Relaxed structures: BaGeP2O8

In BaGeP2O8, one O atom in 24 (4-fold site) was replaced by F or Cl. All runs used one cell of 36 atoms, in which the atoms and the lattice relaxed.

F substituting for O (4-fold site) in BaGeP2O8 (C2/m), 1 in 24, relaxed in PBEsol (Quantum ESPRESSO):
36
Lattice="-0.6904 0 7.6648 8.0643 0 -0.0164 4.0321 7.783 -0.0082" pbc="T T T"
O 1.838 0 0.36
O 5.905 2.586 0.361
O 9.937 5.197 0.353
O 7.821 1.285 1.34
O 3.789 6.499 1.349
P 2.897 0 1.425
O 7.836 3.823 1.417
O 3.804 3.96 1.425
O 3.73 1.275 1.494
P 6.913 2.561 1.51
P 2.881 5.222 1.518
O 7.762 6.508 1.486
F 2.132 0 2.864
O 6.347 2.515 2.932
O 10.38 5.268 2.923
Ba 7.497 0 3.798
Ba 3.785 2.743 3.874
Ba 7.818 5.04 3.866
O 5.025 0 4.668
O 1.096 2.589 4.731
O 5.128 5.194 4.723
P 4.48 0 6.1
P 8.57 2.564 6.123
P 4.538 5.219 6.132
O 7.66 1.286 6.242
O 7.618 3.811 6.246
O 3.582 1.271 6.265
O 3.586 3.972 6.254
O 3.628 6.497 6.25
O 7.614 6.512 6.256
O 5.532 0 7.227
O 1.482 2.592 7.318
O 5.514 5.191 7.31
Ge 7.341 0 7.612
Ge 3.354 2.658 7.647
Ge 7.387 5.125 7.638

Cl substituting for O (4-fold site) in BaGeP2O8 (C2/m), 1 in 24, relaxed in PBEsol (Quantum ESPRESSO):
36
Lattice="-0.5742 0 7.8 8.0854 0 0.1085 4.0427 7.6886 0.0543" pbc="T T T"
O 1.874 0 0.138
Ge 4.017 2.572 0.069
Ge 8.059 5.116 0.123
O 5.837 2.548 0.492
O 9.88 5.14 0.547
O 7.87 1.301 1.341
O 3.827 6.387 1.287
P 2.735 0 1.429
O 3.669 1.274 1.43
O 3.724 3.851 1.445
O 7.767 3.837 1.499
P 2.868 5.165 1.524
O 7.712 6.415 1.484
P 6.911 2.524 1.579
O 6.409 2.428 3.02
O 10.452 5.26 3.074
Ba 7.51 0 3.863
Cl 2.36 0 4.023
Ba 3.833 2.692 4.003
Ba 7.876 4.996 4.057
O 5.199 0 4.939
O 1.211 2.795 4.87
O 5.254 4.894 4.924
P 4.684 5.081 6.321
O 3.797 6.382 6.337
P 4.66 0 6.358
O 7.839 1.307 6.392
P 8.727 2.608 6.375
O 3.77 1.277 6.526
O 3.701 3.874 6.544
O 7.743 3.814 6.599
O 7.813 6.411 6.58
O 1.63 2.57 7.434
O 5.73 0 7.463
O 5.673 5.118 7.489
Ge -0.537 0 7.64
